Monoclinic Sr2CuCrF9 from first principles

The starting structure is that of Ba2CuAlF9 (P21), with Al replaced by Cr, and Ba replaced by Sr.

Method
VASP relaxed the atoms and the lattice in PBE+U, with PBE PAW potentials (F, Cr_pv, Cu, Sr_sv), a 520 eV cutoff, Gaussian smearing of 0.05 eV, U = 3.7 eV on Cr d and 4×3×3 k-points along the computed cell's own vectors. r2SCAN was run once at that geometry, with no U, from the same starting spins. Its potential for Cr has the 3p shell in the core. The spins are collinear and spin–orbit coupling is left out, so no moment has an orbital part. An atom's moment is the part within a sphere round it, so the atoms' moments needn't add up to the cell's. In a test, such moments on V to Ni lay typically 0.2 to 0.4 μB from measured ordered moments. In a test, a search of spin orders like the one below ended with antiparallel spins for three in four known antiferromagnets, and with parallel ones for seven in eight ferromagnets.

Computing times, on virtual CPUs of a shared server
Method | k-points | Work | Runs | Total CPU time
PBE+U (VASP) | 4×3×3 | 1 cell of 26 atoms, relaxed | 7 | 4.9 h
r2SCAN (VASP) | 4×3×3 | 1 cell of 26 atoms, fixed geometry | 1 | 10 h
A total includes any relaxation, mostly from another method's geometry, and further runs for band edges, spin states, other properties or references, whose cells and meshes can differ.

The PBE+U formation energy is against the pure elements, each relaxed by the same method but with no U on Cr. It includes the fitted corrections of Wang et al. (2021) that the Materials Project uses: −0.462 eV for each F and −1.999 eV for each Cr. In a test on known compounds, such values lay typically 0.05 eV per atom from measured enthalpies, and over 0.18 in one case of ten. It doesn't show whether the crystal is stable against other compounds.

Structure
The crystal is monoclinic, P21 (No. 4), with a = 5.786 Å, b = 7.478 Å, c = 8.595 Å, β = 93.7°. These and the sites are of the conventional cell, and the computed one has 26 atoms.

Element | Site | Position | Spin moment in PBE+U (μB) | Spin moment in r2SCAN (μB)
F | 2a | 0.0711, 0.8713, 0.1654 | −0.08 | −0.07
F | 2a | 0.0213, 0.7241, 0.7006 | 0.00 | 0.01
F | 2a | 0.4115, 0.2859, 0.8150 | 0.00 | 0.00
F | 2a | 0.5230, 0.1497, 0.2823 | 0.00 | 0.01
F | 2a | 0.1480, 0.5293, 0.0768 | −0.09 | −0.07
F | 2a | 0.2667, 0.8102, 0.4521 | −0.02 | −0.02
F | 2a | 0.1066, 0.0730, 0.6156 | 0.00 | 0.01
F | 2a | 0.6557, 0.4206, 0.1066 | 0.01 | 0.02
F | 2a | 0.4067, 0.4838, 0.3652 | −0.05 | −0.04
Cr | 2a | 0.7009, 0.3665, 0.3221 | 2.90 | 2.85
Cu | 2a | 0.2668, 0.6810, 0.2411 | −0.72 | −0.77
Sr | 2a | 0.2160, 0.1882, 0.0468 | 0.00 | 0.00
Sr | 2a | 0.1764, 0.4165, 0.6072 | 0.00 | 0.00

Results
Net spin moment of the 26-atom cell: PBE+U gives 4.00 μB, r2SCAN gives 4.00 μB
Formation energy: PBE+U gives −3.307 eV/atom
Volume: PBE+U gives 14.27 Å³ per atom

In PBE+U the state given has antiparallel spins that don't cancel, and a gap at the computed k-points. Its spins started with sizes of 4 μB on Cr and 1 μB on Cu. The crystal was first relaxed from a start with parallel spins, and two other patterns of signs were then tried at that geometry. The lower lay 2 meV per atom of Cr or Cu below the first state, so it was relaxed in its turn and is the one given. The first had parallel spins, with a net moment of 8.00 μB for this cell. So small a difference leaves the true order open. The relaxation kept the symmetry of the atoms and their starting spins. Any distortions of under 0.02 Å were then averaged out.